Relaxed structures: ScTi3C4

Biaxial strain was applied to ScTi3C4 in the (010) plane. Positive strain is tensile. The atoms and the rest of the lattice relaxed, so that the only stress is the imposed one.

ScTi3C4 (Cmmm), -3% biaxial strain in the (010) plane, relaxed in PBEsol (Quantum ESPRESSO):
{"group": "Cmmm", "cell": {"a": 6.001, "b": 8.856, "c": 2.991}, "sites": [["C", "4h", 0.2386, 0, 0.5], ["C", "4i", 0, 0.2452, 0], ["Sc", "2b", 0, 0.5, 0], ["Ti", "2a", 0, 0, 0], ["Ti", "4f", 0.25, 0.25, 0.5]]}

ScTi3C4 (Cmmm), -1.5% biaxial strain in the (010) plane, relaxed in PBEsol (Quantum ESPRESSO):
{"group": "Cmmm", "cell": {"a": 6.093, "b": 8.795, "c": 3.037}, "sites": [["C", "4h", 0.2384, 0, 0.5], ["C", "4i", 0, 0.2451, 0], ["Sc", "2b", 0, 0.5, 0], ["Ti", "2a", 0, 0, 0], ["Ti", "4f", 0.25, 0.25, 0.5]]}

ScTi3C4 (Cmmm), +1.5% biaxial strain in the (010) plane, relaxed in PBEsol (Quantum ESPRESSO):
{"group": "Cmmm", "cell": {"a": 6.279, "b": 8.676, "c": 3.13}, "sites": [["C", "4h", 0.2382, 0, 0.5], ["C", "4i", 0, 0.2447, 0], ["Sc", "2b", 0, 0.5, 0], ["Ti", "2a", 0, 0, 0], ["Ti", "4f", 0.25, 0.25, 0.5]]}

ScTi3C4 (Cmmm), +3% biaxial strain in the (010) plane, relaxed in PBEsol (Quantum ESPRESSO):
{"group": "Cmmm", "cell": {"a": 6.372, "b": 8.619, "c": 3.176}, "sites": [["C", "4h", 0.2381, 0, 0.5], ["C", "4i", 0, 0.2445, 0], ["Sc", "2b", 0, 0.5, 0], ["Ti", "2a", 0, 0, 0], ["Ti", "4f", 0.25, 0.25, 0.5]]}

ScTi3C4 (Cmmm), +3% biaxial strain in the (010) plane, other dimensions held, relaxed in PBEsol (Quantum ESPRESSO):
{"group": "Cmmm", "cell": {"a": 6.372, "b": 8.734, "c": 3.176}, "sites": [["C", "4h", 0.2379, 0, 0.5], ["C", "4i", 0, 0.2445, 0], ["Sc", "2b", 0, 0.5, 0], ["Ti", "2a", 0, 0, 0], ["Ti", "4f", 0.25, 0.25, 0.5]]}
